Relaxed structures: MgZnO2

The amount of Li in strained MgZnO2 was varied, by putting it in place of one Mg atom in cells of 36 and 16 atoms. In each cell the atoms and the lattice normal to the strained plane relaxed.

MgZnO2 (Cm), under -2% of biaxial strain in the (10-10) plane, relaxed in PBE (VASP):
{"group": "Cm", "cell": {"a": 5.831, "b": 3.234, "c": 5.103, "beta": 90.05}, "sites": [["Mg", "2a", 0.1686, 0.5, 0.0086], ["O", "2a", 0.1709, 0.5, 0.6185], ["O", "2a", 0.4963, 0.5, 0.1102], ["Zn", "2a", 0.4976, 0.5, 0.502]]}

Li substituting for Mg in MgZnO2 (Cm), under -2% of biaxial strain in the (10-10) plane, 11.1% Li, relaxed in PBE (VASP):
36
Lattice="-4.8509 5.1001 2.8989 4.8509 5.1001 2.8989 0 5.1102 -5.8153" pbc="T T T"
Li 0 5.117 -3.892
O 0 8.292 -3.903
O -1.628 5.659 -2.877
O 1.628 5.659 -2.877
Zn -1.588 7.6 -2.918
Zn 1.588 7.6 -2.918
Mg -1.601 5.155 -0.995
Mg 1.601 5.155 -0.995
O -1.616 8.256 -1.011
O 1.616 8.256 -1.011
Mg -1.644 10.258 -1.003
Mg 1.644 10.258 -1.003
O -1.63 13.358 -1
O 1.63 13.358 -1
O 0 0.551 0.005
Zn 0 2.493 0.038
O -3.218 5.673 0.023
O 0 5.692 0.023
O 3.218 5.673 0.023
Zn -3.241 7.684 0.004
Zn 0 7.683 0.004
Zn 3.241 7.684 0.004
O 0 10.776 -0.019
Zn 0 12.788 0.008
Mg -3.238 5.151 1.937
Mg 0 5.165 1.918
Mg 3.238 5.151 1.937
O -3.243 8.253 1.916
O 0 8.292 1.906
O 3.243 8.253 1.916
Mg 0 10.306 1.908
O 0 13.295 1.901
O -1.61 5.688 2.911
O 1.61 5.688 2.911
Zn -1.616 7.677 2.909
Zn 1.616 7.677 2.909

Li substituting for Mg in MgZnO2 (Cm), under -2% of biaxial strain in the (10-10) plane, 25% Li, spin-polarized, relaxed in PBE (VASP):
16
Lattice="-3.2339 -5.1035 0.0019 3.2339 -5.1035 0.0019 3.2339 -0.0021 5.7757" pbc="T T T"
O 0 -9.653 0.006
Zn 0 -7.713 0.035
O 0 -4.507 0.01
Zn 0 -2.511 0.027
O 0 -7.023 1.909
Li 3.234 -5.059 1.916
Mg 0 -5.022 1.911
O 0 -1.985 1.921
O 1.624 -9.624 2.917
Zn 1.609 -7.677 2.885
O 1.61 -4.52 2.915
Zn 1.625 -2.573 2.883
O 1.625 -7.06 4.798
Mg 1.62 -5.053 4.803
Mg 4.847 -5.053 4.803
O 1.609 -1.957 4.796

Li substituting for Mg in MgZnO2 (Cm), under -2% of biaxial strain in the (10-10) plane, 25% Li, spin-polarized, relaxed in LDA (SIESTA) (doubtful):
16
Lattice="-3.2339 -5.1035 -0.0043 3.2339 -5.1035 -0.0043 3.2339 0.0044 5.5091" pbc="T T T"
Zn 0 -7.73 0.018
Zn 0 -2.524 0.013
O 0 -7.022 1.843
Li 3.234 -5.065 1.837
Mg 0 -5.031 1.836
O 0 -1.964 1.861
O 1.602 -9.597 2.727
Zn 1.612 -7.687 2.728
O 1.632 -4.494 2.732
Zn 1.621 -2.584 2.732
O 1.627 -7.061 4.594
Mg 1.625 -5.063 4.585
Mg 4.843 -5.063 4.585
O 1.607 -1.958 4.599
O 3.234 -9.629 5.493
O 3.234 -4.466 5.49
